Relaxed structures: BeZn2SSe2

Films of BeZn2SSe2 with (100) faces were cut to different thicknesses. Each has the bulk's composition, and bare surfaces. Indices refer to the conventional cell of the ordered crystal (Imm2). On the tetragonal axes of the simpler crystal in which S and Se aren't told apart, (100) is of the type {100}. The in-plane lattice was held at the bulk's, and all atoms relaxed.

BeZn2SSe2 (Imm2), relaxed in HSE06 (VASP):
{"group": "Imm2", "cell": {"a": 3.801, "b": 3.825, "c": 16.446}, "sites": [["Be", "2a", 0, 0, 0.328], ["S", "2b", 0, 0.5, 0.7615], ["Se", "2b", 0, 0.5, 0.0858], ["Se", "2b", 0, 0.5, 0.4019], ["Zn", "2a", 0, 0, 0.6781], ["Zn", "2a", 0, 0, 0.9946]]}

The (100) surface of BeZn2SSe2 (Imm2), 3.8 Å film, relaxed in HSE06 (VASP):
12
Lattice="3.8245 0 0 0 16.4476 0 0 0 14.8884" pbc="T T F"
Se 0 7.144 5.764
Se 0 1.545 6.401
Zn 1.912 8.117 6.79
Be 1.912 2.508 6.974
S 0 12.477 6.974
Zn 0 5.216 7.151
Zn 1.912 13.44 7.737
S 1.912 4.253 7.914
Be 0 10.732 7.915
Zn 0 16.341 8.099
Se 1.912 9.769 8.487
Se 1.912 15.368 9.124

The (100) surface of BeZn2SSe2 (Imm2), 3.8 Å film, relaxed in PBEsol (VASP):
12
Lattice="3.7979 0 0 0 16.2691 0 0 0 14.8884" pbc="T T F"
Se 0 7.071 5.75
Se 0 1.51 6.393
Zn 1.899 8.017 6.797
Be 1.899 2.474 6.986
S 0 12.361 6.967
Zn 0 5.172 7.152
Zn 1.899 13.306 7.737
S 1.899 4.227 7.922
Be 0 10.609 7.902
Zn 0 16.152 8.091
Se 1.899 9.645 8.495
Se 1.899 15.205 9.139

The (100) surface of BeZn2SSe2 (Imm2), 3.8 Å film, relaxed in r2SCAN (VASP):
12
Lattice="3.8172 0 0 0 16.3638 0 0 0 14.8884" pbc="T T F"
Se 0 7.111 5.759
Se 0 1.522 6.409
Zn 1.909 8.062 6.792
Be 1.909 2.491 6.982
S 0 12.431 6.982
Zn 0 5.201 7.151
Zn 1.909 13.383 7.737
S 1.909 4.249 7.906
Be 0 10.673 7.907
Zn 0 16.244 8.097
Se 1.909 9.704 8.479
Se 1.909 15.293 9.13

The (100) surface of BeZn2SSe2 (Imm2), 5.7 Å film, relaxed in HSE06 (VASP):
18
Lattice="3.8245 0 0 0 16.4476 0 0 0 16.7769" pbc="T T F"
Se 0 6.753 6.242
Se 0 1.736 6.319
S 0 12.186 6.552
Zn 1.912 8.028 6.805
Be 1.912 2.656 6.925
Zn 1.912 13.356 6.877
Zn 0 0.376 8.388
S 1.912 4.087 8.388
Zn 0 5.521 8.388
Se 1.912 9.861 8.388
Be 0 11.153 8.388
Se 1.912 15.262 8.388
Be 1.912 2.656 9.852
Zn 1.912 13.356 9.9
Zn 1.912 8.028 9.972
S 0 12.186 10.225
Se 0 1.736 10.458
Se 0 6.753 10.535

The (100) surface of BeZn2SSe2 (Imm2), 5.7 Å film, relaxed in PBEsol (VASP):
18
Lattice="3.7979 0 0 0 16.2691 0 0 0 16.7769" pbc="T T F"
Se 0 6.657 6.246
Se 0 1.702 6.306
S 0 12.068 6.549
Be 1.899 2.621 6.937
Zn 1.899 7.907 6.856
Zn 1.899 13.219 6.919
Zn 0 0.41 8.388
S 1.899 4.061 8.388
Zn 0 5.466 8.388
Se 1.899 9.757 8.388
Be 0 11.046 8.388
Se 1.899 15.133 8.388
Be 1.899 2.621 9.84
Zn 1.899 7.907 9.921
Zn 1.899 13.219 9.858
S 0 12.068 10.228
Se 0 1.702 10.471
Se 0 6.657 10.531

The (100) surface of BeZn2SSe2 (Imm2), 5.7 Å film, relaxed in r2SCAN (VASP):
18
Lattice="3.8172 0 0 0 16.3638 0 0 0 16.7769" pbc="T T F"
Se 0 6.706 6.246
Se 0 1.718 6.313
S 0 12.145 6.549
Zn 1.909 7.961 6.826
Be 1.909 2.644 6.918
Zn 1.909 13.3 6.892
Zn 0 0.387 8.388
S 1.909 4.075 8.388
Zn 0 5.491 8.388
Se 1.909 9.796 8.388
Be 0 11.101 8.388
Se 1.909 15.202 8.388
Be 1.909 2.644 9.858
Zn 1.909 13.3 9.885
Zn 1.909 7.961 9.951
S 0 12.145 10.228
Se 0 1.718 10.463
Se 0 6.706 10.531

The (100) surface of BeZn2SSe2 (Imm2), 7.6 Å film, relaxed in HSE06 (VASP):
24
Lattice="3.8245 0 0 0 16.4476 0 0 0 18.6653" pbc="T T F"
Se 0 6.631 6.275
Se 0 1.921 6.366
S 0 12.125 6.431
Zn 1.912 13.262 6.842
Zn 1.912 7.892 6.897
Be 1.912 2.733 7.126
Zn 0 0.292 8.176
Be 0 11.072 8.209
Se 1.912 9.81 8.331
Se 1.912 15.206 8.252
Zn 0 5.458 8.403
S 1.912 4.06 8.669
S 0 12.284 9.997
Se 0 1.586 10.334
Zn 1.912 13.682 10.262
Se 0 6.982 10.413
Be 1.912 2.848 10.456
Zn 1.912 8.515 10.489
Be 0 10.957 11.54
Zn 0 5.038 11.823
Zn 0 16.116 11.769
S 1.912 3.902 12.234
Se 1.912 10.145 12.299
Se 1.912 14.855 12.39

The (100) surface of BeZn2SSe2 (Imm2), 7.6 Å film, relaxed in PBEsol (VASP):
24
Lattice="3.7979 0 0 0 16.2691 0 0 0 18.6653" pbc="T T F"
Se 0 6.535 6.293
Se 0 1.884 6.362
S 0 12.008 6.427
Zn 1.899 7.776 6.946
Zn 1.899 13.121 6.883
Be 1.899 2.691 7.146
Zn 0 0.307 8.193
Be 0 10.962 8.209
Se 1.899 9.704 8.334
Se 1.899 15.059 8.267
Zn 0 5.403 8.425
S 1.899 4.031 8.68
S 0 12.166 9.985
Zn 1.899 13.537 10.241
Se 0 1.57 10.332
Se 0 6.924 10.398
Be 1.899 2.828 10.456
Zn 1.899 8.441 10.472
Be 0 10.826 11.519
Zn 0 15.91 11.719
Zn 0 4.987 11.783
S 1.899 3.873 12.239
Se 1.899 10.018 12.303
Se 1.899 14.669 12.373

The (100) surface of BeZn2SSe2 (Imm2), 7.6 Å film, relaxed in r2SCAN (VASP):
24
Lattice="3.8172 0 0 0 16.3638 0 0 0 18.6653" pbc="T T F"
Se 0 6.574 6.298
Se 0 1.911 6.368
S 0 12.082 6.42
Zn 1.909 7.815 6.93
Zn 1.909 13.199 6.854
Be 1.909 2.73 7.127
Zn 0 0.302 8.181
Be 0 11.015 8.196
Se 1.909 15.143 8.243
Se 1.909 9.744 8.325
Zn 0 5.435 8.434
S 1.909 4.053 8.68
S 0 12.235 9.985
Zn 1.909 13.617 10.231
Se 0 1.562 10.34
Se 0 6.961 10.422
Be 1.909 2.833 10.47
Zn 1.909 8.484 10.485
Be 0 10.912 11.539
Zn 0 15.997 11.735
Zn 0 5.017 11.811
S 1.909 3.9 12.245
Se 1.909 10.093 12.298
Se 1.909 14.755 12.367
